Relaxed structures: SiO2

Hydrostatic pressure was applied to SiO2. The atoms and the lattice relaxed at each pressure.

SiO2 (P41212), at 4 GPa, relaxed in PBEsol (VASP):
{"group": "P4_12_12", "cell": {"a": 4.752, "c": 6.447}, "sites": [["O", "8b", 0.1587, 0.2269, 0.7941], ["Si", "4a", 0.1724, 0.8276, 0.25]]}

SiO2 (P41212), at 8 GPa, relaxed in PBEsol (VASP):
{"group": "P4_12_12", "cell": {"a": 4.627, "c": 6.191}, "sites": [["O", "8b", 0.1802, 0.2221, 0.7833], ["Si", "4a", 0.161, 0.839, 0.25]]}

SiO2 (P41212), at 12 GPa, relaxed in PBEsol (VASP):
{"group": "P4_12_12", "cell": {"a": 4.548, "c": 6.033}, "sites": [["O", "8b", 0.1924, 0.2197, 0.7768], ["Si", "4a", 0.1544, 0.8456, 0.25]]}
